Ba4Cu (Pm-3m)

Ba4Cu was built from Ba4Pt (Pm-3m) by replacing Pt by Cu.

How was it computed?
We optimised the atoms and lattice with plane-wave r2SCAN in our DFT code, keeping the symmetry. For comparison we relaxed it with the hybrid HSE06 (our DFT code).

Computing times, on virtual CPUs of a shared AMD EPYC server
Method | k-points | One run
r2SCAN (our DFT code) | 7×7×7 | 26 s on 1 CPU
r2SCAN+D3(BJ)-ATM (our DFT code) | 7×7×7 | 20 s on 1 CPU
HSE06 (our DFT code) | 6×6×6 | 36 s on 6 CPUs
One run is the wall time to compute the 5-atom cell from scratch, at fixed geometry with those k-points, plus any analysis of its bands, orbitals and charges, which differs between methods.

The plasma energy is the unscreened one, from the bands' slopes on the Fermi surface, which was sampled on a fine grid of its own, and not on the k-mesh. It is not the plasmon's energy, which is shifted by transitions between bands. Among metals that have been measured, Drude fits to optical data mostly come within 10% of such values for simple and noble metals. They are up to about 40% lower for transition metals and their compounds, and lower still for strongly correlated ones. The product ρλ of resistivity and mean free path follows from the Fermi surface alone, which was sampled on a fine grid of its own, and not on the k-mesh. It assumes one mean free path λ for all electrons, and gives neither ρ nor λ by itself. The smaller it is, the less resistivity a thin film's or wire's surfaces add. As a guide to real films it is rough: among metals that have been measured, fits to resistivity against thickness match it for some, and are larger for most, at times tenfold. HSE06 tends to make a metal's bands too wide and its moments too large, so a GGA is often nearer to measurement.

Where are the atoms?
{"space_group": "Pm-3m (No. 221)", "abc_angstrom": [6.524, 6.524, 6.524], "angles": [90, 90, 90], "sites": [["Ba", "1a", 0, 0, 0], ["Ba", "3c", 0, 0.5, 0.5], ["Cu", "1b", 0.5, 0.5, 0.5]]}

What does the calculation predict?
Property | r2SCAN | HSE06
Formation energy (eV/atom) | 0.038 | 0.003
Volume per atom (Å³) | 55.53 | 57.35
Drude plasma energy (mean over directions), in eV | 1.90 | n/a
Resistivity times mean free path, ρλ (mean over directions), in 10⁻¹⁶ Ω m² | 51.8 | n/a

It has no band gap in r2SCAN, and the states at the Fermi level are mainly Ba d and Ba s. It has none in HSE06 either. Local-orbital vdW-DF-C09 in the program SIESTA disagrees on the volume per atom, giving 45.95 Å³. WC in the program Quantum ESPRESSO disagrees on the volume per atom, giving 50.45 Å³.

What is known of its stability?
At 0 K, r2SCAN finds no imaginary vibration in a supercell of 40 atoms, though the machine-learned potential SevenNet-0 finds a vibration that is very soft or unstable. In r2SCAN it is unstable against its elements.